Relaxed structures: MoAl5

One point defect at a time was put into MoAl5: Al vacancy (next to 9 Al and 3 Mo); Mo-on-Al antisite (next to 10 Al and 2 Mo); Mo vacancy. The perfect cell has 48 atoms. Its lattice was held, and the atoms relaxed.

A neutral Al vacancy (next to 9 Al and 3 Mo) in MoAl5 (R-3c), 48-atom cell, relaxed in r2SCAN:
{"group": "R3", "cell": {"a": 9.808, "c": 26.194}, "sites": [["Al", "3a", 0, 0, 0.3291], ["Al", "3a", 0, 0, 0.6691], ["Al", "3a", 0, 0, 0.8312], ["Al", "9b", 0.0003, 0.4987, 0.3308], ["Al", "9b", 0.0006, 0.8362, 0.2463], ["Al", "9b", 0.001, 0.672, 0.7502], ["Al", "9b", 0.0028, 0.836, 0.9174], ["Al", "9b", 0.0042, 0.1673, 0.417], ["Al", "9b", 0.0078, 0.3405, 0.9166], ["Al", "9b", 0.0097, 0.5048, 0.8306], ["Al", "9b", 0.1649, 0.0064, 0.0856], ["Al", "9b", 0.1651, 0.4958, 0.4166], ["Al", "9b", 0.1665, 0.3335, 0.5029], ["Al", "9b", 0.1671, 0.8329, 0.0029], ["Al", "9b", 0.1694, 0.1629, 0.583], ["Mo", "3a", 0, 0, 0.001], ["Mo", "3a", 0, 0, 0.4999], ["Mo", "9b", 0.0004, 0.5012, 0], ["Mo", "9b", 0.0115, 0.5057, 0.5001]]}

A neutral Al vacancy (next to 9 Al and 3 Mo) in MoAl5 (R-3c), 48-atom cell, relaxed in PBE:
{"group": "R3", "cell": {"a": 9.904, "c": 26.29}, "sites": [["Al", "3a", 0, 0, 0.169], ["Al", "3a", 0, 0, 0.3307], ["Al", "3a", 0, 0, 0.6709], ["Al", "9b", 0.0001, 0.4997, 0.8301], ["Al", "9b", 0.0008, 0.3254, 0.75], ["Al", "9b", 0.001, 0.5006, 0.3301], ["Al", "9b", 0.0024, 0.1717, 0.2502], ["Al", "9b", 0.0062, 0.6671, 0.9165], ["Al", "9b", 0.008, 0.8382, 0.417], ["Al", "9b", 0.0081, 0.1649, 0.9143], ["Al", "9b", 0.1643, 0.1638, 0.7539], ["Al", "9b", 0.1655, 0.3337, 0.0028], ["Al", "9b", 0.1672, 0.0049, 0.5829], ["Al", "9b", 0.1672, 0.1633, 0.0825], ["Al", "9b", 0.1723, 0.3446, 0.503], ["Mo", "3a", 0, 0, 0.5001], ["Mo", "3a", 0, 0, 0.999], ["Mo", "9b", 0.1663, 0.8323, 0.3333], ["Mo", "9b", 0.1726, 0.3453, 0.8333]]}

A neutral Al vacancy (next to 9 Al and 3 Mo) in MoAl5 (R-3c), 48-atom cell, relaxed in r2SCAN+rVV10:
{"group": "R3", "cell": {"a": 9.792, "c": 26.172}, "sites": [["Al", "3a", 0, 0, 0.3292], ["Al", "3a", 0, 0, 0.6691], ["Al", "3a", 0, 0, 0.8312], ["Al", "9b", 0.0003, 0.4987, 0.3309], ["Al", "9b", 0.0006, 0.8364, 0.2463], ["Al", "9b", 0.0009, 0.6718, 0.7502], ["Al", "9b", 0.0028, 0.8358, 0.9174], ["Al", "9b", 0.0041, 0.1673, 0.417], ["Al", "9b", 0.0076, 0.3403, 0.9166], ["Al", "9b", 0.0098, 0.5048, 0.8306], ["Al", "9b", 0.1647, 0.0063, 0.0856], ["Al", "9b", 0.1652, 0.4959, 0.4166], ["Al", "9b", 0.1664, 0.3334, 0.5029], ["Al", "9b", 0.1671, 0.8329, 0.0029], ["Al", "9b", 0.1694, 0.163, 0.583], ["Mo", "3a", 0, 0, 0.001], ["Mo", "3a", 0, 0, 0.4999], ["Mo", "9b", 0.0004, 0.5011, 0], ["Mo", "9b", 0.0113, 0.5056, 0.5001]]}

A neutral Mo-on-Al antisite (next to 10 Al and 2 Mo) in MoAl5 (R-3c), 48-atom cell, relaxed in r2SCAN:
{"group": "C2", "cell": {"a": 16.989, "b": 9.808, "c": 10.407, "beta": 122.97}, "sites": [["Al", "2a", 0, 0.4239, 0], ["Al", "2a", 0, 0.9209, 0], ["Al", "2b", 0, 0.5806, 0.5], ["Al", "4c", 0.0779, 0.2488, 0.7449], ["Al", "4c", 0.0808, 0.7478, 0.7442], ["Al", "4c", 0.0812, 0.2512, 0.2394], ["Al", "4c", 0.0813, 0.7509, 0.2439], ["Al", "4c", 0.0819, 0.8439, 0.4993], ["Al", "4c", 0.0826, 0.3334, 0.4952], ["Al", "4c", 0.0857, 0.6654, 0.0008], ["Al", "4c", 0.0861, 0.1629, 0.0018], ["Al", "4c", 0.1593, 0.0859, 0.4948], ["Al", "4c", 0.1626, 0.9999, 0.7502], ["Al", "4c", 0.1628, 0.5861, 0.4994], ["Al", "4c", 0.1654, 0.4138, 0.0019], ["Al", "4c", 0.1662, 0.9124, 0.0017], ["Al", "4c", 0.1672, 0.4974, 0.7566], ["Al", "4c", 0.17, 0.9982, 0.2589], ["Al", "4c", 0.1721, 0.5011, 0.2598], ["Al", "4c", 0.2483, 0.1686, 0.9988], ["Al", "4c", 0.2499, 0.3275, 0.4986], ["Mo", "2b", 0, 0.0941, 0.5], ["Mo", "4c", 0.0004, 0.9973, 0.762], ["Mo", "4c", 0.0009, 0.501, 0.2477], ["Mo", "4c", 0.247, 0.248, 0.7469], ["Mo", "4c", 0.2483, 0.7486, 0.7494]]}

A neutral Mo-on-Al antisite (next to 10 Al and 2 Mo) in MoAl5 (R-3c), 48-atom cell, relaxed in r2SCAN+rVV10:
{"group": "C2", "cell": {"a": 16.96, "b": 9.792, "c": 10.395, "beta": 122.94}, "sites": [["Al", "2a", 0, 0.0808, 0], ["Al", "2b", 0, 0.4207, 0.5], ["Al", "2b", 0, 0.9237, 0.5], ["Al", "4c", 0.078, 0.7489, 0.245], ["Al", "4c", 0.0808, 0.2479, 0.2443], ["Al", "4c", 0.0812, 0.7511, 0.7395], ["Al", "4c", 0.0814, 0.2509, 0.744], ["Al", "4c", 0.0819, 0.3437, 0.9993], ["Al", "4c", 0.0826, 0.8335, 0.9952], ["Al", "4c", 0.0857, 0.1655, 0.5008], ["Al", "4c", 0.086, 0.663, 0.5018], ["Al", "4c", 0.1594, 0.5859, 0.9947], ["Al", "4c", 0.1626, 0.4998, 0.2501], ["Al", "4c", 0.1629, 0.086, 0.9994], ["Al", "4c", 0.1654, 0.9139, 0.5019], ["Al", "4c", 0.1663, 0.4125, 0.5018], ["Al", "4c", 0.1672, 0.9974, 0.2564], ["Al", "4c", 0.17, 0.4982, 0.7587], ["Al", "4c", 0.1721, 0.001, 0.7596], ["Al", "4c", 0.2484, 0.6685, 0.4988], ["Al", "4c", 0.2499, 0.8277, 0.9986], ["Mo", "2a", 0, 0.5942, 0], ["Mo", "4c", 0.0004, 0.4973, 0.2619], ["Mo", "4c", 0.001, 0.0011, 0.7477], ["Mo", "4c", 0.2469, 0.748, 0.2468], ["Mo", "4c", 0.2483, 0.2485, 0.2493]]}

A neutral Mo vacancy in MoAl5 (R-3c), 48-atom cell, relaxed in r2SCAN:
{"group": "R-3", "cell": {"a": 9.808, "c": 26.194}, "sites": [["Al", "6c", 0, 0, 0.1659], ["Al", "6c", 0, 0, 0.331], ["Al", "18f", 0.0003, 0.4961, 0.8303], ["Al", "18f", 0.0026, 0.3408, 0.5841], ["Al", "18f", 0.0037, 0.8319, 0.2489], ["Al", "18f", 0.0069, 0.5042, 0.3309], ["Al", "18f", 0.0075, 0.8426, 0.9187], ["Al", "18f", 0.0124, 0.1692, 0.4173], ["Mo", "3b", 0, 0, 0.5], ["Mo", "9d", 0, 0.5, 0.5], ["Mo", "9e", 0, 0.5, 0]]}

A neutral Mo vacancy in MoAl5 (R-3c), 48-atom cell, relaxed in PBE:
{"group": "R-3", "cell": {"a": 9.904, "c": 26.29}, "sites": [["Al", "6c", 0, 0, 0.1658], ["Al", "6c", 0, 0, 0.3306], ["Al", "18f", 0.0005, 0.5051, 0.8299], ["Al", "18f", 0.0022, 0.6607, 0.5842], ["Al", "18f", 0.004, 0.1728, 0.2488], ["Al", "18f", 0.0075, 0.503, 0.3306], ["Al", "18f", 0.0084, 0.1649, 0.9193], ["Al", "18f", 0.0148, 0.845, 0.4174], ["Mo", "3b", 0, 0, 0.5], ["Mo", "9d", 0, 0.5, 0.5], ["Mo", "9e", 0, 0.5, 0]]}

A neutral Mo vacancy in MoAl5 (R-3c), 48-atom cell, relaxed in r2SCAN+rVV10:
{"group": "R-3", "cell": {"a": 9.792, "c": 26.172}, "sites": [["Al", "6c", 0, 0, 0.169], ["Al", "6c", 0, 0, 0.334], ["Al", "18f", 0.0004, 0.4964, 0.3304], ["Al", "18f", 0.0023, 0.3404, 0.0841], ["Al", "18f", 0.0033, 0.8318, 0.749], ["Al", "18f", 0.0064, 0.5039, 0.8309], ["Al", "18f", 0.0074, 0.8427, 0.4187], ["Al", "18f", 0.012, 0.1692, 0.9173], ["Mo", "3a", 0, 0, 0], ["Mo", "9d", 0, 0.5, 0.5], ["Mo", "9e", 0, 0.5, 0]]}
